InSc5N6 (P-6m2)

This crystal was built from InGa5N6 (P3m1; itself made from GaN by substitution) by replacing Ga by Sc.

Method
Structure relaxed by r2SCAN in the program VASP. Also run on that structure: the hybrid B3LYP (VASP). Relaxed separately: PBEsol (VASP).

Computing times, on virtual CPUs of a shared Intel Xeon server
Method | k-points | One run
r2SCAN (VASP) | 10×10×2 | 3.7 min on 2 CPUs
PBEsol (VASP) | 10×10×2 | 3.4 min on 1 CPU
TPSS (VASP) | 10×10×2 | 2.2 min on 8 CPUs
B3LYP (VASP) | 5×5×1 | 7.7 min on 6 CPUs
One run is the wall time to compute the 12-atom cell from scratch, at fixed geometry with those k-points, plus any analysis of its bands, orbitals and charges, which differs between methods.

The cell's proportions changed by 34% as it relaxed. The B3LYP k-mesh misses a band edge, which was reached by a step of 0.23 eV along the r2SCAN bands.

Properties
Property | r2SCAN | B3LYP | PBEsol
Band gap (eV) | 1.48 | 2.63 | 1.02
Formation energy (eV/atom) | −1.737 | n/a | −1.600
Volume per atom (Å³) | 13.71 | n/a | 13.44
Harmonic-mean electron mass (m_e) | 0.630 | n/a | 0.580
Harmonic-mean hole mass (m_e) | 0.33 | n/a | 0.30

In r2SCAN the gap is indirect; the valence edge is mainly N p; the conduction edge is mainly Sc d.

Stability
At 0 K, PBEsol finds no imaginary vibration at the zone centre.

Structure
data_InSc5N6
_symmetry_space_group_name_H-M 'P-6m2'
_symmetry_Int_Tables_number 187
_cell_length_a 3.729
_cell_length_b 3.729
_cell_length_c 13.661
_cell_angle_alpha 90
_cell_angle_beta 90
_cell_angle_gamma 120
loop_
_atom_site_label
_atom_site_fract_x
_atom_site_fract_y
_atom_site_fract_z
N1 0.3333 0.6667 0.3258
N2 0 0 0.5
N3 0.3333 0.6667 0
N4 0 0 0.165
Sc1 0 0 0.3299
Sc2 0.3333 0.6667 0.1644
Sc3 0 0 0
In1 0.3333 0.6667 0.5

Sc has 5 N at 2.15 to 2.32 Å; In has 5 N at 2.15 to 2.38 Å.